Relaxed structures: BaRu2Sb2

In BaRu2Sb2, a fraction x of the Ba atoms was replaced by La. Every composition used one cell of 15 atoms with 3 of these sites, and the atoms and the lattice relaxed.

BaRu2Sb2 (Fmmm), relaxed in r2SCAN (VASP):
{"group": "Fmmm", "cell": {"a": 6.316, "b": 6.317, "c": 12.342}, "sites": [["Ba", "4a", 0, 0, 0], ["Ru", "8f", 0.25, 0.25, 0.25], ["Sb", "8i", 0, 0, 0.3548]]}

BaRu2Sb2 (started in Fmmm), relaxed in PBEsol (Quantum ESPRESSO) (doubtful: it relaxed to a cell whose proportions differ from the given one's by over 8%):
{"group": "I4/mmm", "cell": {"a": 4.457, "c": 11.834}, "sites": [["Ba", "2a", 0, 0, 0], ["Ru", "4d", 0, 0.5, 0.25], ["Sb", "4e", 0, 0, 0.3591]]}

Ba2LaRu6Sb6 (Fmmm), relaxed in PBEsol (Quantum ESPRESSO) (doubtful: it relaxed to a cell whose proportions differ from the given one's by over 8%):
{"group": "Fmmm", "cell": {"a": 6.289, "b": 11.419, "c": 18.9}, "sites": [["Ba", "8i", 0, 0, 0.3325], ["La", "4a", 0, 0, 0], ["Ru", "8f", 0.25, 0.25, 0.25], ["Ru", "16j", 0.25, 0.25, 0.0808], ["Sb", "8h", 0, 0.1325, 0.5], ["Sb", "16m", 0, 0.1388, 0.1647]]}

BaLa2Ru6Sb6 (Fmmm), relaxed in PBEsol (Quantum ESPRESSO) (doubtful: it relaxed to a cell whose proportions differ from the given one's by over 8%):
{"group": "Fmmm", "cell": {"a": 6.267, "b": 11.186, "c": 18.821}, "sites": [["Ba", "4a", 0, 0, 0], ["La", "8i", 0, 0, 0.3324], ["Ru", "8f", 0.25, 0.25, 0.25], ["Ru", "16j", 0.25, 0.25, 0.0855], ["Sb", "8h", 0, 0.1365, 0.5], ["Sb", "16m", 0, 0.1324, 0.1678]]}

LaRu2Sb2 (Fmmm), relaxed in r2SCAN (VASP):
{"group": "Fmmm", "cell": {"a": 6.292, "b": 6.295, "c": 11.125}, "sites": [["La", "4a", 0, 0, 0], ["Ru", "8f", 0.25, 0.25, 0.25], ["Sb", "8i", 0, 0, 0.3666]]}

LaRu2Sb2 (Fmmm), relaxed in PBEsol (Quantum ESPRESSO) (doubtful: it relaxed to a cell whose proportions differ from the given one's by over 8%):
{"group": "Fmmm", "cell": {"a": 6.235, "b": 6.238, "c": 11.048}, "sites": [["La", "4a", 0, 0, 0], ["Ru", "8f", 0.25, 0.25, 0.25], ["Sb", "8i", 0, 0, 0.3684]]}
